Relaxed structures: BaCu2Al

Films of BaCu2Al with (10-10) faces were cut to different thicknesses. Each has the bulk's composition, and bare surfaces. Indices refer to the conventional cell of the ordered crystal (R-3m). The in-plane lattice was held at the bulk's, and all atoms relaxed.

The (10-10) surface of BaCu2Al (R-3m), 3.7 Å film, relaxed in PBEsol:
12
Lattice="4.2755 0 0 0 16.8561 0 0 0 15.4685" pbc="T T F"
Al 2.138 13.701 6.346
Cu 2.138 2.776 6.541
Cu 2.138 8.776 6.809
Cu 0 14.3 7.527
Ba 2.138 5.666 7.61
Al 0 2.809 7.734
Ba 0 11.237 7.734
Cu 0 8.175 7.942
Ba 2.138 16.808 7.859
Cu 2.138 13.699 8.66
Cu 2.138 2.843 8.927
Al 2.138 8.774 9.122

The (10-10) surface of BaCu2Al (R-3m), 6.2 Å film, relaxed in PBEsol:
20
Lattice="4.2755 0 0 0 16.8561 0 0 0 17.9371" pbc="T T F"
Ba 2.138 5.66 6.585
Cu 2.138 8.728 6.649
Cu 2.138 2.467 6.747
Al 2.138 14.056 6.679
Ba 0 11.204 7.424
Al 0 3.053 7.747
Cu 0 8.028 7.724
Cu 0 14.335 7.783
Ba 2.138 0 8.969
Cu 2.138 3.337 8.951
Al 2.138 8.428 8.969
Cu 2.138 13.519 8.986
Cu 0 2.521 10.154
Cu 0 8.828 10.213
Al 0 13.803 10.19
Ba 0 5.652 10.513
Cu 2.138 14.389 11.19
Al 2.138 2.8 11.258
Cu 2.138 8.129 11.288
Ba 2.138 11.196 11.352

The (10-10) surface of BaCu2Al (R-3m), 6.2 Å film, relaxed in r2SCAN:
20
Lattice="4.302 0 0 0 17.1967 0 0 0 17.9371" pbc="T T F"
Ba 2.151 5.768 6.56
Cu 2.151 2.525 6.736
Cu 2.151 8.88 6.652
Al 2.151 14.357 6.701
Ba 0 11.441 7.364
Al 0 3.104 7.742
Cu 0 8.215 7.726
Cu 0 14.601 7.782
Cu 2.151 3.383 8.937
Ba 2.151 0 8.969
Al 2.151 8.598 8.969
Cu 2.151 13.814 9
Cu 0 2.596 10.155
Cu 0 8.981 10.211
Al 0 14.093 10.196
Ba 0 5.755 10.573
Al 2.151 2.84 11.236
Cu 2.151 14.672 11.201
Cu 2.151 8.317 11.285
Ba 2.151 11.429 11.377

The (10-10) surface of BaCu2Al (R-3m), 7.4 Å film, relaxed in PBEsol:
24
Lattice="4.2755 0 0 0 16.8561 0 0 0 19.1713" pbc="T T F"
Ba 2.138 5.71 6.56
Al 2.138 13.806 6.612
Cu 2.138 2.68 6.703
Cu 2.138 8.732 6.732
Ba 0 11.145 7.576
Cu 0 8.029 7.725
Cu 0 14.25 7.685
Al 0 3.179 7.75
Ba 2.138 0.036 8.578
Cu 2.138 13.704 9.02
Cu 2.138 3.231 9.077
Al 2.138 8.325 9.075
Cu 0 2.388 10.094
Al 0 14.15 10.097
Cu 0 8.771 10.152
Ba 0 5.583 10.593
Al 2.138 2.44 11.421
Cu 2.138 14.446 11.446
Cu 2.138 8.225 11.486
Ba 2.138 11.33 11.596
Cu 0 13.743 12.439
Cu 0 2.939 12.468
Al 0 8.669 12.56
Ba 0 16.765 12.611

The (10-10) surface of BaCu2Al (R-3m), 7.4 Å film, relaxed in r2SCAN:
24
Lattice="4.302 0 0 0 17.1967 0 0 0 19.1713" pbc="T T F"
Ba 2.151 5.836 6.49
Al 2.151 14.118 6.625
Cu 2.151 2.778 6.696
Cu 2.151 8.875 6.734
Ba 0 11.367 7.496
Al 0 3.244 7.741
Cu 0 8.214 7.724
Cu 0 14.524 7.68
Ba 2.151 0.041 8.535
Cu 2.151 14.008 9.021
Cu 2.151 3.266 9.077
Al 2.151 8.531 9.083
Cu 0 2.466 10.094
Al 0 14.398 10.088
Cu 0 8.921 10.15
Ba 0 5.691 10.636
Al 2.151 2.488 11.43
Cu 2.151 14.715 11.448
Cu 2.151 8.405 11.491
Ba 2.151 11.562 11.675
Cu 0 14.054 12.437
Cu 0 2.954 12.475
Al 0 8.811 12.546
Ba 0 17.093 12.682
